Relaxed structures: SnZrNb2S8

In SnZrNb2S8, every Zr atom was replaced by Ti or Hf. Each began in the structure of SnZrNb2S8, and the atoms and the lattice relaxed within its symmetry.

SnTiNb2S8 (P3m1), held on the lattice of SnZrNb2S8, relaxed in PBE+D3(BJ):
{"group": "P3m1", "cell": {"a": 3.494, "c": 22.953}, "sites": [["Nb", "1a", 0, 0, 0.4983], ["Nb", "1a", 0, 0, 0.7466], ["S", "1b", "1/3", "2/3", 0.068], ["S", "1b", "1/3", "2/3", 0.3142], ["S", "1b", "1/3", "2/3", 0.5629], ["S", "1b", "1/3", "2/3", 0.8111], ["S", "1c", "2/3", "1/3", 0.1942], ["S", "1c", "2/3", "1/3", 0.4338], ["S", "1c", "2/3", "1/3", 0.6821], ["S", "1c", "2/3", "1/3", 0.9337], ["Sn", "1a", 0, 0, 0.001], ["Ti", "1a", 0, 0, 0.2541]]}
